Relaxed structures: Ag2CuAl

In Ag2CuAl, every Ag atom was replaced by Ru, Pt or Au. Each began in the structure of Ag2CuAl, and the atoms and the lattice relaxed within its symmetry.

Ag2CuAl (I-4m2), relaxed in AM05 (VASP):
{"group": "I-4m2", "cell": {"a": 3.824, "c": 8.088}, "sites": [["Ag", "2a", 0, 0, 0], ["Ag", "2d", 0, 0.5, 0.75], ["Al", "2c", 0, 0.5, 0.25], ["Cu", "2b", 0, 0, 0.5]]}

Ag2CuAl (I-4m2), relaxed in LDA (SIESTA):
{"group": "I-4m2", "cell": {"a": 3.789, "c": 8.021}, "sites": [["Ag", "2a", 0, 0, 0], ["Ag", "2d", 0, 0.5, 0.75], ["Al", "2c", 0, 0.5, 0.25], ["Cu", "2b", 0, 0, 0.5]]}

Ru2CuAl (I-4m2), relaxed in AM05 (VASP):
{"group": "I-4m2", "cell": {"a": 3.786, "c": 7.232}, "sites": [["Al", "2c", 0, 0.5, 0.25], ["Cu", "2b", 0, 0, 0.5], ["Ru", "2a", 0, 0, 0], ["Ru", "2d", 0, 0.5, 0.75]]}

Ru2CuAl (I-4m2), relaxed in r2SCAN (our DFT code):
{"group": "I-4m2", "cell": {"a": 3.791, "c": 7.31}, "sites": [["Al", "2c", 0, 0.5, 0.25], ["Cu", "2b", 0, 0, 0.5], ["Ru", "2a", 0, 0, 0], ["Ru", "2d", 0, 0.5, 0.75]]}

Ru2CuAl (I-4m2), relaxed in LDA (SIESTA):
{"group": "I-4m2", "cell": {"a": 3.771, "c": 7.184}, "sites": [["Al", "2c", 0, 0.5, 0.25], ["Cu", "2b", 0, 0, 0.5], ["Ru", "2a", 0, 0, 0], ["Ru", "2d", 0, 0.5, 0.75]]}

Pt2CuAl (I-4m2), unstable to distortion according to a learned potential, relaxed in AM05 (VASP):
{"group": "I-4m2", "cell": {"a": 3.74, "c": 7.891}, "sites": [["Al", "2c", 0, 0.5, 0.25], ["Cu", "2b", 0, 0, 0.5], ["Pt", "2a", 0, 0, 0], ["Pt", "2d", 0, 0.5, 0.75]]}

Pt2CuAl (I-4m2), unstable to distortion according to a learned potential, relaxed in r2SCAN (our DFT code):
{"group": "I-4m2", "cell": {"a": 3.752, "c": 7.964}, "sites": [["Al", "2c", 0, 0.5, 0.25], ["Cu", "2b", 0, 0, 0.5], ["Pt", "2a", 0, 0, 0], ["Pt", "2d", 0, 0.5, 0.75]]}

Pt2CuAl (I-4m2), unstable to distortion according to a learned potential, relaxed in LDA (SIESTA):
{"group": "I-4m2", "cell": {"a": 3.719, "c": 7.858}, "sites": [["Al", "2c", 0, 0.5, 0.25], ["Cu", "2b", 0, 0, 0.5], ["Pt", "2a", 0, 0, 0], ["Pt", "2d", 0, 0.5, 0.75]]}

Au2CuAl (I-4m2), relaxed in AM05 (VASP):
{"group": "I-4m2", "cell": {"a": 3.798, "c": 8.241}, "sites": [["Al", "2c", 0, 0.5, 0.25], ["Au", "2a", 0, 0, 0], ["Au", "2d", 0, 0.5, 0.75], ["Cu", "2b", 0, 0, 0.5]]}

Au2CuAl (I-4m2), relaxed in r2SCAN (our DFT code):
{"group": "I-4m2", "cell": {"a": 3.817, "c": 8.32}, "sites": [["Al", "2c", 0, 0.5, 0.25], ["Au", "2a", 0, 0, 0], ["Au", "2d", 0, 0.5, 0.75], ["Cu", "2b", 0, 0, 0.5]]}

Au2CuAl (I-4m2), relaxed in LDA (SIESTA):
{"group": "I-4m2", "cell": {"a": 3.77, "c": 8.24}, "sites": [["Al", "2c", 0, 0.5, 0.25], ["Au", "2a", 0, 0, 0], ["Au", "2d", 0, 0.5, 0.75], ["Cu", "2b", 0, 0, 0.5]]}

Ru2CuAl (I-4m2), held on the lattice of Ag2CuAl, relaxed in PBEsol (our DFT code):
{"group": "I-4m2", "cell": {"a": 3.825, "c": 8.098}, "sites": [["Al", "2c", 0, 0.5, 0.25], ["Cu", "2b", 0, 0, 0.5], ["Ru", "2a", 0, 0, 0], ["Ru", "2d", 0, 0.5, 0.75]]}

Ru2CuAl (I-4m2), held on the lattice of Ag2CuAl, relaxed in AM05 (VASP):
{"group": "I-4m2", "cell": {"a": 3.824, "c": 8.088}, "sites": [["Al", "2c", 0, 0.5, 0.25], ["Cu", "2b", 0, 0, 0.5], ["Ru", "2a", 0, 0, 0], ["Ru", "2d", 0, 0.5, 0.75]]}

Ru2CuAl (I-4m2), held on the lattice of Ag2CuAl, relaxed in r2SCAN (our DFT code):
{"group": "I-4m2", "cell": {"a": 3.865, "c": 8.096}, "sites": [["Al", "2c", 0, 0.5, 0.25], ["Cu", "2b", 0, 0, 0.5], ["Ru", "2a", 0, 0, 0], ["Ru", "2d", 0, 0.5, 0.75]]}

Ru2CuAl (I-4m2), held on the lattice of Ag2CuAl, relaxed in LDA (SIESTA):
{"group": "I-4m2", "cell": {"a": 3.789, "c": 8.021}, "sites": [["Al", "2c", 0, 0.5, 0.25], ["Cu", "2b", 0, 0, 0.5], ["Ru", "2a", 0, 0, 0], ["Ru", "2d", 0, 0.5, 0.75]]}
